Relaxed structures: RhCuAl2

Biaxial strain was applied to RhCuAl2 in the (001) plane. Positive strain is tensile. The atoms and the rest of the lattice relaxed, so that the only stress is the imposed one.

RhCuAl2 (P4/mmm), -2% biaxial strain in the (001) plane, relaxed in PBEsol (GPAW):
{"group": "P4/mmm", "cell": {"a": 2.912, "c": 6.126}, "sites": [["Al", "2g", 0, 0, 0.2501], ["Cu", "1c", 0.5, 0.5, 0], ["Rh", "1d", 0.5, 0.5, 0.5]]}

RhCuAl2 (P4/mmm), -2% biaxial strain in the (001) plane, relaxed in PBE (VASP):
{"group": "P4/mmm", "cell": {"a": 2.935, "c": 6.178}, "sites": [["Al", "2g", 0, 0, 0.2512], ["Cu", "1c", 0.5, 0.5, 0], ["Rh", "1d", 0.5, 0.5, 0.5]]}

RhCuAl2 (P4/mmm), -1% biaxial strain in the (001) plane, relaxed in PBEsol (GPAW):
{"group": "P4/mmm", "cell": {"a": 2.942, "c": 6.041}, "sites": [["Al", "2g", 0, 0, 0.2496], ["Cu", "1c", 0.5, 0.5, 0], ["Rh", "1d", 0.5, 0.5, 0.5]]}

RhCuAl2 (P4/mmm), -1% biaxial strain in the (001) plane, relaxed in PBE (VASP):
{"group": "P4/mmm", "cell": {"a": 2.965, "c": 6.092}, "sites": [["Al", "2g", 0, 0, 0.2507], ["Cu", "1c", 0.5, 0.5, 0], ["Rh", "1d", 0.5, 0.5, 0.5]]}

RhCuAl2 (P4/mmm), +1% biaxial strain in the (001) plane, relaxed in PBEsol (GPAW):
{"group": "P4/mmm", "cell": {"a": 3.001, "c": 5.88}, "sites": [["Al", "2g", 0, 0, 0.249], ["Cu", "1c", 0.5, 0.5, 0], ["Rh", "1d", 0.5, 0.5, 0.5]]}

RhCuAl2 (P4/mmm), +1% biaxial strain in the (001) plane, relaxed in PBE (VASP):
{"group": "P4/mmm", "cell": {"a": 3.025, "c": 5.929}, "sites": [["Al", "2g", 0, 0, 0.25], ["Cu", "1c", 0.5, 0.5, 0], ["Rh", "1d", 0.5, 0.5, 0.5]]}

RhCuAl2 (P4/mmm), +2% biaxial strain in the (001) plane, relaxed in PBEsol (GPAW):
{"group": "P4/mmm", "cell": {"a": 3.031, "c": 5.807}, "sites": [["Al", "2g", 0, 0, 0.249], ["Cu", "1c", 0.5, 0.5, 0], ["Rh", "1d", 0.5, 0.5, 0.5]]}

RhCuAl2 (P4/mmm), +2% biaxial strain in the (001) plane, relaxed in PBE (VASP):
{"group": "P4/mmm", "cell": {"a": 3.055, "c": 5.854}, "sites": [["Al", "2g", 0, 0, 0.2499], ["Cu", "1c", 0.5, 0.5, 0], ["Rh", "1d", 0.5, 0.5, 0.5]]}

RhCuAl2 (P4/mmm), +2% biaxial strain in the (001) plane, relaxed in r2SCAN (VASP):
{"group": "P4/mmm", "cell": {"a": 3.029, "c": 5.802}, "sites": [["Al", "2g", 0, 0, 0.2487], ["Cu", "1c", 0.5, 0.5, 0], ["Rh", "1d", 0.5, 0.5, 0.5]]}

RhCuAl2 (P4/mmm), +2% biaxial strain in the (001) plane, other dimensions held, relaxed in PBEsol (GPAW):
{"group": "P4/mmm", "cell": {"a": 3.031, "c": 5.958}, "sites": [["Al", "2g", 0, 0, 0.2506], ["Cu", "1c", 0.5, 0.5, 0], ["Rh", "1d", 0.5, 0.5, 0.5]]}

RhCuAl2 (P4/mmm), +2% biaxial strain in the (001) plane, other dimensions held, relaxed in PBE (VASP):
{"group": "P4/mmm", "cell": {"a": 3.055, "c": 6.009}, "sites": [["Al", "2g", 0, 0, 0.2517], ["Cu", "1c", 0.5, 0.5, 0], ["Rh", "1d", 0.5, 0.5, 0.5]]}
